Relaxed structures: KLaCrO3

Biaxial strain was applied to KLaCrO3 in the (001) plane. Positive strain is tensile. Indices refer to the conventional cell of the ordered crystal (Imm2). The atoms and the rest of the lattice relaxed, so that the only stress is the imposed one.

KLaCrO3 (C2), spin-polarized, unstable to distortion according to a learned potential, relaxed in PBEsol:
{"group": "C2", "cell": {"a": 5.267, "b": 12.521, "c": 3.54, "beta": 132.21}, "sites": [["Cr", "2b", 0, 0.5085, 0.5], ["K", "2b", 0, 0.1459, 0.5], ["La", "2b", 0, 0.8461, 0.5], ["O", "2a", 0, 0.9888, 0], ["O", "2b", 0, 0.3484, 0.5], ["O", "2b", 0, 0.6623, 0.5]]}

KLaCrO3 (C2), +0.8% biaxial strain in the (001) plane, spin-polarized, relaxed in PBEsol:
{"group": "C2", "cell": {"a": 5.309, "b": 12.479, "c": 3.568, "beta": 132.21}, "sites": [["Cr", "2a", 0, 0.5083, 0], ["K", "2a", 0, 0.1458, 0], ["La", "2a", 0, 0.8463, 0], ["O", "2a", 0, 0.3485, 0], ["O", "2a", 0, 0.6627, 0], ["O", "2b", 0, 0.9885, 0.5]]}

KLaCrO3 (C2), +1.6% biaxial strain in the (001) plane, spin-polarized, relaxed in PBEsol:
{"group": "C2", "cell": {"a": 5.352, "b": 12.439, "c": 3.597, "beta": 132.21}, "sites": [["Cr", "2a", 0, 0.5081, 0], ["K", "2a", 0, 0.1457, 0], ["La", "2a", 0, 0.8466, 0], ["O", "2a", 0, 0.3485, 0], ["O", "2a", 0, 0.6631, 0], ["O", "2b", 0, 0.9881, 0.5]]}

KLaCrO3 (C2), +2.4% biaxial strain in the (001) plane, spin-polarized, relaxed in PBEsol:
{"group": "C2", "cell": {"a": 5.394, "b": 12.399, "c": 3.625, "beta": 132.21}, "sites": [["Cr", "2b", 0, 0.5078, 0.5], ["K", "2b", 0, 0.1455, 0.5], ["La", "2b", 0, 0.8468, 0.5], ["O", "2a", 0, 0.9878, 0], ["O", "2b", 0, 0.3485, 0.5], ["O", "2b", 0, 0.6636, 0.5]]}

KLaCrO3 (C2), +2.4% biaxial strain in the (001) plane, other dimensions held, spin-polarized, relaxed in PBEsol:
{"group": "C2", "cell": {"a": 5.394, "b": 12.521, "c": 3.625, "beta": 132.21}, "sites": [["Cr", "2b", 0, 0.508, 0.5], ["K", "2b", 0, 0.1457, 0.5], ["La", "2b", 0, 0.8463, 0.5], ["O", "2a", 0, 0.9874, 0], ["O", "2b", 0, 0.3492, 0.5], ["O", "2b", 0, 0.6634, 0.5]]}
